Relaxed structures: SnSi2O6

In SnSi2O6, a fraction x of the Si atoms was replaced by Ti. Every composition used one cell of 9 atoms with 2 of these sites, and the atoms and the lattice relaxed.

SnSi2O6 (C2), relaxed in AM05 (SIESTA):
{"group": "C2", "cell": {"a": 9.119, "b": 4.791, "c": 5.634, "beta": 90.83}, "sites": [["O", "4c", 0.0633, 0.6916, 0.7409], ["O", "4c", 0.1526, 0.2003, 0.131], ["O", "4c", 0.2282, 0.109, 0.5899], ["Si", "4c", 0.2282, 0.7747, 0.6564], ["Sn", "2a", 0, 0.4486, 0]]}

SnTiSiO6 (P1), relaxed in PBE (GPAW):
9
Lattice="4.8979 -2.9146 -0.0607 4.6636 2.4742 0.0285 -0.0204 0.105 5.9669" pbc="T T T"
O 6.034 -1.486 0.865
O 4.032 0.961 1.163
Ti 7.436 -1.484 2.011
O 7.637 0.17 2.78
O 2.206 0.19 3.376
Si 6.973 1.119 3.956
O 5.464 0.554 4.312
O 3.221 -1.416 5.308
Sn 4.703 -0.284 5.904

SnTi2O6 (C2), relaxed in PBE (GPAW):
{"group": "C2", "cell": {"a": 10.033, "b": 5.665, "c": 6.279, "beta": 90.68}, "sites": [["O", "4c", 0.0768, 0.6695, 0.778], ["O", "4c", 0.1386, 0.2748, 0.1279], ["O", "4c", 0.2156, 0.0543, 0.541], ["Sn", "2a", 0, 0.4725, 0], ["Ti", "4c", 0.2339, 0.7651, 0.6639]]}

SnTi2O6 (C2), relaxed in AM05 (SIESTA):
{"group": "C2", "cell": {"a": 9.782, "b": 5.606, "c": 6.197, "beta": 91.57}, "sites": [["O", "4c", 0.0642, 0.6703, 0.7615], ["O", "4c", 0.1487, 0.2662, 0.1145], ["O", "4c", 0.2148, 0.0608, 0.544], ["Sn", "2a", 0, 0.4712, 0], ["Ti", "4c", 0.2281, 0.7671, 0.6622]]}
